Relaxed structures: Zr2Co2Ni

Biaxial strain was applied to Zr2Co2Ni in the (001) plane. Positive strain is tensile. Indices refer to the conventional cell of the ordered crystal (Immm). The atoms and the rest of the lattice relaxed, so that the only stress is the imposed one.

Zr2Co2Ni (Immm), relaxed in PBEsol (VASP):
{"group": "Immm", "cell": {"a": 3.919, "b": 4.988, "c": 7.462}, "sites": [["Co", "4g", 0, 0.272, 0], ["Ni", "2b", 0, 0.5, 0.5], ["Zr", "4i", 0, 0, 0.2928]]}

Zr2Co2Ni (Immm), -1.6% biaxial strain in the (001) plane, relaxed in r2SCAN (VASP):
{"group": "Immm", "cell": {"a": 3.891, "b": 4.952, "c": 7.63}, "sites": [["Co", "4g", 0, 0.2709, 0], ["Ni", "2b", 0, 0.5, 0.5], ["Zr", "4i", 0, 0, 0.294]]}

Zr2Co2Ni (Immm), -1.6% biaxial strain in the (001) plane, relaxed in PBEsol (VASP):
{"group": "Immm", "cell": {"a": 3.857, "b": 4.908, "c": 7.598}, "sites": [["Co", "4g", 0, 0.27, 0], ["Ni", "2b", 0, 0.5, 0.5], ["Zr", "4i", 0, 0, 0.2945]]}

Zr2Co2Ni (Immm), -0.8% biaxial strain in the (001) plane, relaxed in r2SCAN (VASP):
{"group": "Immm", "cell": {"a": 3.923, "b": 4.992, "c": 7.559}, "sites": [["Co", "4g", 0, 0.2722, 0], ["Ni", "2b", 0, 0.5, 0.5], ["Zr", "4i", 0, 0, 0.2929]]}

Zr2Co2Ni (Immm), -0.8% biaxial strain in the (001) plane, relaxed in PBEsol (VASP):
{"group": "Immm", "cell": {"a": 3.888, "b": 4.948, "c": 7.53}, "sites": [["Co", "4g", 0, 0.2708, 0], ["Ni", "2b", 0, 0.5, 0.5], ["Zr", "4i", 0, 0, 0.2937]]}

Zr2Co2Ni (Immm), +0.8% biaxial strain in the (001) plane, relaxed in r2SCAN (VASP):
{"group": "Immm", "cell": {"a": 3.986, "b": 5.073, "c": 7.415}, "sites": [["Co", "4g", 0, 0.2764, 0], ["Ni", "2b", 0, 0.5, 0.5], ["Zr", "4i", 0, 0, 0.2901]]}

Zr2Co2Ni (Immm), +0.8% biaxial strain in the (001) plane, relaxed in PBEsol (VASP):
{"group": "Immm", "cell": {"a": 3.951, "b": 5.028, "c": 7.391}, "sites": [["Co", "4g", 0, 0.2735, 0], ["Ni", "2b", 0, 0.5, 0.5], ["Zr", "4i", 0, 0, 0.2918]]}

Zr2Co2Ni (Immm), +1.6% biaxial strain in the (001) plane, relaxed in r2SCAN (VASP) (doubtful):
{"group": "Immm", "cell": {"a": 4.018, "b": 5.113, "c": 7.349}, "sites": [["Co", "4g", 0, 0.2788, 0], ["Ni", "2b", 0, 0.5, 0.5], ["Zr", "4i", 0, 0, 0.2886]]}

Zr2Co2Ni (Immm), +1.6% biaxial strain in the (001) plane, relaxed in PBEsol (VASP):
{"group": "Immm", "cell": {"a": 3.982, "b": 5.068, "c": 7.324}, "sites": [["Co", "4g", 0, 0.2752, 0], ["Ni", "2b", 0, 0.5, 0.5], ["Zr", "4i", 0, 0, 0.2907]]}

Zr2Co2Ni (Immm), +1.6% biaxial strain in the (001) plane, other dimensions held, relaxed in r2SCAN (VASP):
{"group": "Immm", "cell": {"a": 4.018, "b": 5.113, "c": 7.486}, "sites": [["Co", "4g", 0, 0.2781, 0], ["Ni", "2b", 0, 0.5, 0.5], ["Zr", "4i", 0, 0, 0.2892]]}

Zr2Co2Ni (Immm), +1.6% biaxial strain in the (001) plane, other dimensions held, relaxed in PBEsol (VASP):
{"group": "Immm", "cell": {"a": 3.982, "b": 5.068, "c": 7.461}, "sites": [["Co", "4g", 0, 0.2745, 0], ["Ni", "2b", 0, 0.5, 0.5], ["Zr", "4i", 0, 0, 0.2912]]}
